Relaxed structures: Sr2SbSnP

Films of Sr2SbSnP with (010) faces were cut to different thicknesses. Each has the bulk's composition, and bare surfaces. Indices refer to the conventional cell of the ordered crystal (P21/m). The in-plane lattice was held at the bulk's, and all atoms relaxed.

Sr2SbSnP (P21/m), relaxed in HSE06:
{"group": "P2_1/m", "cell": {"a": 7.105, "b": 4.441, "c": 11.116, "beta": 106.81}, "sites": [["P", "2e", 0.0057, 0.25, 0.1784], ["Sb", "2e", 0.3417, 0.25, 0.6156], ["Sn", "2e", 0.3354, 0.75, 0.7792], ["Sr", "2e", 0.1519, 0.75, 0.3703], ["Sr", "2e", 0.2215, 0.25, 0.9881]]}

The (010) surface of Sr2SbSnP (P21/m), 4.4 Å film, relaxed in HSE06:
10
Lattice="11.1146 -0.1071 0 -1.9904 6.8208 0 0 0 15.2085" pbc="T T F"
Sn 8.366 2.109 5.929
P 9.691 0.082 6.26
Sr -1.092 5.322 6.267
Sb 2.262 4.585 6.906
Sr 5.433 5.444 7.501
Sr 3.685 1.271 7.708
Sb 6.857 2.13 8.303
Sr 10.211 1.392 8.942
P -0.572 6.633 8.948
Sn 0.753 4.606 9.28

The (010) surface of Sr2SbSnP (P21/m), 4.4 Å film, relaxed in PBEsol:
10
Lattice="10.9094 -0.0019 0 -1.8899 6.7205 0 0 0 15.2085" pbc="T T F"
Sn 8.126 2.208 6.02
Sr -0.99 5.19 6.245
P 9.591 0.251 6.286
Sb 2.347 4.618 6.791
Sr 5.475 5.418 7.518
Sr 3.539 1.302 7.691
Sb 6.667 2.101 8.418
P -0.577 6.468 8.923
Sr 10.004 1.53 8.963
Sn 0.888 4.512 9.188

The (010) surface of Sr2SbSnP (P21/m), 4.4 Å film, relaxed in r2SCAN:
10
Lattice="11.1229 -0.146 0 -2.0157 6.8288 0 0 0 15.2085" pbc="T T F"
Sn 8.352 2.044 5.858
P 9.728 0.048 6.232
Sr -1.135 5.269 6.318
Sb 2.236 4.556 6.946
Sr 5.428 5.427 7.479
Sr 3.674 1.257 7.73
Sb 6.866 2.128 8.263
Sr 10.236 1.415 8.89
P -0.626 6.636 8.977
Sn 0.75 4.64 9.351

The (010) surface of Sr2SbSnP (P21/m), 13.2 Å film, relaxed in HSE06:
30
Lattice="11.1146 -0.1071 0 -1.9904 6.8208 0 0 0 24.0229" pbc="T T F"
Sn 8.324 2.139 6.091
Sb 2.547 5.052 6.257
Sr -1.085 5.479 6.32
P 9.518 0.084 6.457
Sr 3.85 1.672 6.862
Sr 5.346 5.935 8.393
Sb 6.693 2.659 8.476
P 1.971 0.302 8.712
Sn 1.133 4.758 8.67
Sr 10.514 1.618 8.861
Sb 3.05 4.605 10.78
Sr -1.477 5.382 10.777
P 9.086 -0.076 10.926
Sr 3.82 1.106 10.993
Sn 7.941 2.22 11.073
Sn 1.172 4.496 12.95
Sr 5.293 5.61 13.03
P 0.027 6.792 13.097
Sr 10.59 1.334 13.245
Sb 6.063 2.111 13.243
Sr -1.401 5.098 15.162
P 7.142 6.414 15.311
Sn 7.98 1.958 15.353
Sb 2.42 4.057 15.547
Sr 3.766 0.781 15.63
Sr 5.263 5.044 17.161
P -0.405 6.632 17.566
Sr 10.198 1.237 17.703
Sb 6.566 1.664 17.766
Sn 0.789 4.577 17.932

The (010) surface of Sr2SbSnP (P21/m), 13.2 Å film, relaxed in PBEsol:
30
Lattice="10.9094 -0.0019 0 -1.8899 6.7205 0 0 0 24.0229" pbc="T T F"
Sn 8.11 2.205 6.119
Sb 2.558 5.026 6.276
Sr -1.004 5.347 6.368
P 9.339 0.15 6.493
Sr 3.735 1.707 6.896
Sr 5.278 5.94 8.401
Sb 6.528 2.721 8.515
P 1.899 0.308 8.745
Sn 1.181 4.663 8.701
Sr 10.256 1.701 8.871
Sb 3.147 4.539 10.757
Sr -1.384 5.293 10.804
P 6.999 6.711 10.943
Sr 3.777 1.096 10.957
Sn 7.747 2.286 11.108
Sn 1.262 4.435 12.915
P 2.01 0.01 13.08
Sr 5.232 5.625 13.066
Sr 10.393 1.428 13.219
Sb 5.861 2.181 13.266
Sr -1.248 5.02 15.152
Sn 7.827 2.058 15.322
P 7.109 6.413 15.278
Sb 2.48 4 15.508
Sr 3.73 0.781 15.622
Sr 5.273 5.014 17.127
P -0.331 6.571 17.529
Sr 10.013 1.374 17.655
Sb 6.45 1.694 17.747
Sn 0.898 4.516 17.903

The (010) surface of Sr2SbSnP (P21/m), 13.2 Å film, relaxed in r2SCAN:
30
Lattice="11.1229 -0.146 0 -2.0157 6.8288 0 0 0 24.0229" pbc="T T F"
Sn 8.285 2.098 6.084
Sb 2.538 5.039 6.233
Sr -1.14 5.459 6.306
P 9.506 0.043 6.443
Sr 3.853 1.655 6.824
Sr 5.309 5.9 8.388
Sb 6.673 2.623 8.488
Sn 1.104 4.759 8.64
P 1.967 0.305 8.692
Sr 10.512 1.582 8.834
Sb 3.024 4.613 10.769
Sr -1.494 5.389 10.768
P 7.078 6.707 10.925
Sr 3.828 1.118 10.975
Sn 7.951 2.177 11.075
Sn 1.144 4.508 12.948
Sr 5.268 5.567 13.048
P 2.018 -0.022 13.098
Sr 10.59 1.296 13.254
Sb 6.072 2.073 13.254
Sr -1.416 5.103 15.189
P 7.129 6.381 15.331
Sn 7.992 1.926 15.382
Sb 2.423 4.062 15.535
Sr 3.786 0.785 15.635
Sr 5.243 5.03 17.199
P -0.41 6.642 17.58
Sr 10.236 1.226 17.717
Sb 6.558 1.646 17.79
Sn 0.811 4.587 17.939

The (010) surface of Sr2SbSnP (P21/m), 17.6 Å film, relaxed in HSE06:
40
Lattice="11.1146 -0.1071 0 -1.9904 6.8208 0 0 0 28.4301" pbc="T T F"
Sn 8.302 2.125 6.023
Sb 2.565 5.079 6.246
Sr -1.071 5.496 6.319
P 9.525 0.093 6.422
Sr 3.866 1.694 6.829
Sb 6.712 2.695 8.433
Sr 5.35 5.955 8.381
P 1.988 0.346 8.69
Sn 1.154 4.798 8.663
Sr 10.521 1.651 8.8
Sb 3.021 4.668 10.817
Sr -1.455 5.423 10.755
P 9.095 -0.051 10.878
Sr 3.81 1.167 10.986
Sn 7.994 2.268 10.994
Sn 1.161 4.531 13.009
P 1.961 0.02 13.082
Sr 10.544 1.426 13.146
Sr 5.306 5.768 13.082
Sb 6.135 2.316 13.17
Sr 3.805 0.948 15.348
Sb 2.975 4.4 15.26
Sr -1.434 5.291 15.284
P 7.149 6.697 15.348
Sn 7.949 2.186 15.421
Sn 1.116 4.449 17.436
Sr 5.301 5.55 17.444
Sb 6.089 2.049 17.613
P 0.015 6.767 17.553
Sr 10.565 1.293 17.675
Sr -1.411 5.066 19.63
P 7.122 6.371 19.74
Sn 7.956 1.919 19.767
Sr 3.76 0.761 20.049
Sb 2.398 4.022 19.997
Sr 5.244 5.022 21.601
P -0.415 6.623 22.008
Sr 10.181 1.221 22.111
Sb 6.545 1.638 22.184
Sn 0.808 4.591 22.407

The (010) surface of Sr2SbSnP (P21/m), 17.6 Å film, relaxed in PBEsol:
40
Lattice="10.9094 -0.0019 0 -1.8899 6.7205 0 0 0 28.4301" pbc="T T F"
Sn 8.139 2.248 6.086
Sb 2.609 5.098 6.271
Sr -0.961 5.414 6.367
P 9.367 0.196 6.481
Sr 3.783 1.775 6.882
Sr 5.297 6.006 8.406
Sb 6.574 2.804 8.485
P 1.947 0.388 8.731
Sn 1.232 4.74 8.695
Sr 10.298 1.77 8.834
Sb 3.13 4.634 10.817
Sr -1.358 5.354 10.76
P 8.921 0.05 10.906
Sr 3.76 1.182 10.989
Sn 7.819 2.365 11.043
Sn 1.23 4.454 12.972
P 1.928 0.044 13.072
Sr 5.258 5.818 13.102
Sr 10.334 1.525 13.164
Sb 5.957 2.423 13.212
Sb 3.048 4.298 15.218
Sr 3.747 0.903 15.328
Sr -1.328 5.196 15.266
P 7.078 6.678 15.358
Sn 7.775 2.267 15.458
Sn 1.187 4.356 17.387
Sr 5.245 5.54 17.441
P 0.084 6.672 17.524
Sb 5.876 2.087 17.614
Sr 10.363 1.367 17.67
Sr -1.292 4.951 19.596
Sn 7.774 1.982 19.735
P 7.058 6.333 19.699
Sb 2.431 3.918 19.945
Sr 3.709 0.716 20.025
Sr 5.223 4.946 21.548
P -0.361 6.525 21.949
Sr 9.967 1.307 22.063
Sb 6.397 1.624 22.159
Sn 0.867 4.473 22.344

The (010) surface of Sr2SbSnP (P21/m), 17.6 Å film, relaxed in r2SCAN:
40
Lattice="11.1229 -0.146 0 -2.0157 6.8288 0 0 0 28.4301" pbc="T T F"
Sn 8.278 2.102 6.016
Sb 2.562 5.071 6.212
Sr -1.122 5.486 6.294
P 9.517 0.062 6.402
Sr 3.879 1.682 6.78
Sb 6.698 2.671 8.436
Sr 5.318 5.931 8.368
Sn 1.131 4.807 8.623
P 1.992 0.358 8.659
Sr 10.528 1.624 8.767
Sr -1.468 5.441 10.733
Sb 3.001 4.691 10.796
P 9.11 -0.084 10.868
Sr 3.823 1.192 10.959
Sn 8.011 2.236 10.986
Sn 1.127 4.551 12.987
P 1.963 0.041 13.069
Sr 5.286 5.729 13.079
Sr 10.544 1.393 13.154
Sb 6.157 2.282 13.177
Sb 2.936 4.404 15.253
Sr -1.451 5.293 15.276
Sr 3.807 0.957 15.351
Sn 7.966 2.135 15.443
P 7.13 6.645 15.361
Sn 1.082 4.449 17.444
Sr 5.27 5.494 17.471
Sb 6.092 1.995 17.634
P -0.017 6.77 17.562
Sr 10.561 1.245 17.697
Sr -1.435 5.062 19.664
Sn 7.962 1.878 19.807
P 7.101 6.328 19.771
Sb 2.395 4.015 19.994
Sr 3.775 0.755 20.062
Sr 5.214 5.004 21.65
P -0.424 6.624 22.028
Sr 10.215 1.2 22.136
Sb 6.531 1.615 22.218
Sn 0.815 4.583 22.414
